Trigonal Co4NiCu3 from first principles

The starting structure is that of Co (Fm-3m), with 3/8 of the Co replaced by Cu and 1/8 of the Co replaced by Ni in one ordered arrangement.

Structure relaxed by PBEsol in the program VASP. Also run on that structure: r2SCAN (GPAW). Relaxed separately: the machine-learned potential PET-OMat-S.

Computing times, on virtual CPUs of a shared Intel Xeon server
Method | k-points | One run
PBEsol (VASP) | 9×9×9 | not given
r2SCAN (GPAW) | 9×9×9 | 14 min on 8 CPUs
PET-OMat-S | n/a | under 1 s on 1 CPU
PBEsol+DMFT (w2dynamics) | 8×8×8 | not given
One run is the wall time to compute the 8-atom cell from scratch, at fixed geometry with those k-points, plus any analysis of its bands, orbitals and charges, which differs between methods. DMFT's k-points and times are for primitive cells, which can have fewer atoms, and one run covers its bands and all the iterations of its loop.

The density of states is a broadened average over interpolated bands, and can be 20% or more from the value at the Fermi level itself. Bulk Co4NiCu3 was computed with parallel spins. At its relaxed geometry under PBEsol, one antiparallel start ends about 135 meV per magnetic atom higher, and no other order was tried. The k-mesh alone can make changes of about 3% in the density of states, so its trend here is hardly resolved.

Property | PBEsol | PET-OMat-S | r2SCAN
Formation energy (eV/atom) | 0.124 | 0.118 | n/a
Spin moment per atom (μB) | 0.86 | n/a | 0.97
Volume per atom (Å³) | 10.73 | 11.17 | n/a
Bulk modulus (GPa) | n/a | 179 | n/a
Density of states at E_F (states/eV per atom) | 1.07 | n/a | 0.79

It has no band gap in PBEsol, and the states at the Fermi level are mainly Co d. Dynamical mean-field theory (PBEsol+DMFT in w2dynamics; U = 7.3 eV and J = 0.88 eV on Co d; U = 8.5 eV and J = 0.93 eV on Ni d) describes the paramagnet at 600 K. Such results depend on U and J. The paramagnet is a Fermi liquid. It has a mass enhancement of 2.4 and unscreened d moments of up to 0.9 μB.

At 0 K, PET-OMat-S finds no imaginary vibration in a supercell of 64 atoms. In PBEsol it is unstable against its elements.

The crystal is trigonal (R-3m). Its primitive cell in extended XYZ format, in Å:
8
Lattice="4.044 0 2.8583 4.044 -2.4754 -1.4292 4.044 2.4754 -1.4292" pbc="T T T"
Co 6.066 0 0
Co 4.044 -1.238 0.715
Co 4.044 0 -1.429
Co 4.044 1.238 0.715
Ni 0 0 0
Cu 2.022 -1.238 -0.715
Cu 2.022 0 1.429
Cu 2.022 1.238 -0.715